Relaxed structures: NiSi2

In NiSi2, one Si atom in 16 was replaced by As or Bi. All runs used one cell of 24 atoms, in which the atoms and the lattice relaxed.

Bi substituting for Si in NiSi2 (Fm-3m), 1 in 16, relaxed in PBE (VASP):
{"group": "F-43m", "cell": {"a": 11.102}, "sites": [["Bi", "4a", 0, 0, 0], ["Ni", "16e", 0.1251, 0.1251, 0.6251], ["Ni", "16e", 0.1325, 0.1325, 0.1325], ["Si", "4b", 0, 0, 0.5], ["Si", "4c", 0.25, 0.25, 0.25], ["Si", "4d", 0.25, 0.25, 0.75], ["Si", "24f", 0, 0, 0.2595], ["Si", "24g", 0.0004, 0.25, 0.25]]}
